Relaxed structures: InNbO4

In InNbO4, one In atom in 4 was replaced by Al, Hg or Tl. All runs used one cell of 24 atoms, in which the atoms and the lattice relaxed.

Al substituting for In in InNbO4 (P2/c), 1 in 4, relaxed in r2SCAN:
24
Lattice="-4.6791 0 -5.1168 4.8293 0 -5.0703 -4.7542 -5.7309 -0.0232" pbc="T T T"
Nb -2.246 -3.896 -8.925
In 0.142 -1.004 -8.807
O -5.71 -4.959 -8.008
O -1.252 -2.325 -7.96
O -3.376 -3.577 -7.259
O 1.228 -0.599 -7.015
Al -4.66 -4.735 -6.39
Nb -2.324 -1.849 -6.364
O -1.04 -0.599 -5.719
O -5.944 -3.577 -5.521
O 3.688 -0.678 -5.491
O -1.236 -3.425 -5.386
O -3.611 -4.959 -4.773
O 1.44 -2.325 -4.773
O -3.316 -2.24 -4.75
O -8.289 -5.093 -4.644
In 0.046 -1.004 -3.926
Nb -2.321 -3.924 -3.832
O -5.861 -5.093 -3.066
O -1.325 -2.24 -2.914
O -3.406 -3.425 -2.278
O 1.179 -0.678 -2.126
In -4.735 -4.719 -1.297
Nb -2.318 -1.849 -1.3

Al substituting for In in InNbO4 (P2/c), 1 in 4, relaxed in PBEsol:
24
Lattice="-4.6707 0 -5.1078 4.8224 0 -5.063 -4.7466 -5.7269 -0.0224" pbc="T T T"
Nb -2.241 -3.884 -8.911
In 0.146 -1.001 -8.791
O -5.699 -4.949 -7.994
O -1.245 -2.327 -7.95
O -3.363 -3.568 -7.247
O 1.23 -0.597 -6.995
Al -4.652 -4.735 -6.379
Nb -2.319 -1.859 -6.355
O -1.04 -0.597 -5.718
O -5.941 -3.568 -5.512
O 3.681 -0.682 -5.482
O -1.234 -3.418 -5.381
O -3.604 -4.949 -4.764
O 1.435 -2.327 -4.764
O -3.308 -2.243 -4.739
O -8.274 -5.089 -4.632
In 0.043 -1.001 -3.923
Nb -2.316 -3.915 -3.825
O -5.852 -5.089 -3.063
O -1.325 -2.243 -2.912
O -3.399 -3.418 -2.269
O 1.179 -0.682 -2.123
In -4.728 -4.721 -1.294
Nb -2.314 -1.859 -1.296

Hg substituting for In in InNbO4 (P2/c), 1 in 4, spin-polarized, relaxed in r2SCAN:
24
Lattice="-4.7617 0 -5.1451 5.0096 0 -5.1855 -4.8856 -5.8551 0.0202" pbc="T T T"
In 0.218 -1.064 -9.065
Nb -2.226 -3.979 -9.029
O -5.863 -5.154 -8.269
O -1.186 -2.303 -8.057
O -3.272 -3.477 -7.462
O 1.384 -0.778 -7.309
Nb -2.287 -1.896 -6.472
Hg -4.731 -4.805 -6.436
O 3.849 -0.684 -5.697
O -1.074 -0.778 -5.604
O -1.28 -3.548 -5.489
O -6.189 -3.477 -5.411
O 1.496 -2.303 -4.857
O -3.38 -2.342 -4.841
O -8.489 -5.15 -4.626
O -3.598 -5.154 -4.604
Nb -2.35 -3.899 -3.864
In 0.092 -1.064 -3.849
O -5.982 -5.15 -3.062
O -1.32 -2.342 -2.887
O -3.42 -3.548 -2.239
O 1.223 -0.684 -2.071
In -4.855 -4.788 -1.271
Nb -2.412 -1.896 -1.256

Hg substituting for In in InNbO4 (P2/c), 1 in 4, spin-polarized, relaxed in PBEsol:
24
Lattice="-4.7432 0 -5.132 4.9958 0 -5.1776 -4.8695 -5.856 0.0228" pbc="T T T"
Nb -2.214 -3.964 -9.01
In 0.219 -1.058 -9.046
O -5.846 -5.153 -8.241
O -1.181 -2.309 -8.046
O -3.261 -3.476 -7.437
O 1.381 -0.783 -7.291
Nb -2.28 -1.91 -6.457
Hg -4.712 -4.82 -6.421
O 3.838 -0.684 -5.692
O -1.066 -0.783 -5.596
O -1.271 -3.542 -5.478
O -6.162 -3.476 -5.404
O -3.367 -2.343 -4.827
O 1.497 -2.309 -4.841
O -3.577 -5.153 -4.6
O -8.46 -5.146 -4.606
Nb -2.34 -3.891 -3.855
In 0.096 -1.058 -3.841
O -5.959 -5.146 -3.058
O -1.313 -2.343 -2.882
O -3.409 -3.542 -2.231
O 1.221 -0.684 -2.063
In -4.838 -4.79 -1.266
Nb -2.4 -1.91 -1.252

Tl substituting for In in InNbO4 (P2/c), 1 in 4, relaxed in r2SCAN:
24
Lattice="-4.7824 0 -5.1682 4.9954 0 -5.1757 -4.8889 -5.8236 0.0037" pbc="T T T"
In 0.177 -1.067 -9.082
Nb -2.258 -3.955 -9.049
O -5.91 -5.162 -8.322
O -1.224 -2.301 -8.066
O -3.322 -3.461 -7.476
O 1.336 -0.725 -7.299
Tl -4.756 -4.728 -6.461
Nb -2.296 -1.869 -6.463
O 3.829 -0.69 -5.71
O -1.069 -0.725 -5.631
O -1.3 -3.523 -5.502
O -6.189 -3.461 -5.447
O -3.402 -2.332 -4.864
O 1.49 -2.301 -4.863
O -8.506 -5.122 -4.657
O -3.601 -5.162 -4.601
Nb -2.365 -3.936 -3.877
In 0.089 -1.067 -3.848
O -6.001 -5.122 -3.09
O -1.328 -2.332 -2.89
O -3.429 -3.523 -2.252
O 1.219 -0.69 -2.051
In -4.862 -4.761 -1.289
Nb -2.433 -1.869 -1.291

Tl substituting for In in InNbO4 (P2/c), 1 in 4, relaxed in PBEsol:
24
Lattice="-4.7729 0 -5.1585 4.9837 0 -5.1644 -4.8783 -5.8238 0.0029" pbc="T T T"
In 0.174 -1.064 -9.065
Nb -2.255 -3.944 -9.031
O -5.899 -5.159 -8.31
O -1.227 -2.305 -8.056
O -3.316 -3.457 -7.455
O 1.331 -0.731 -7.282
Nb -2.294 -1.879 -6.451
Tl -4.747 -4.74 -6.449
O 3.82 -0.692 -5.702
O -1.067 -0.731 -5.622
O -1.3 -3.518 -5.496
O -6.177 -3.457 -5.443
O -3.392 -2.335 -4.85
O 1.49 -2.305 -4.848
O -3.594 -5.159 -4.588
O -8.488 -5.118 -4.645
Nb -2.36 -3.924 -3.87
In 0.089 -1.064 -3.838
O -5.989 -5.118 -3.088
O -1.328 -2.335 -2.89
O -3.42 -3.518 -2.244
O 1.217 -0.692 -2.043
In -4.852 -4.763 -1.287
Nb -2.426 -1.879 -1.288
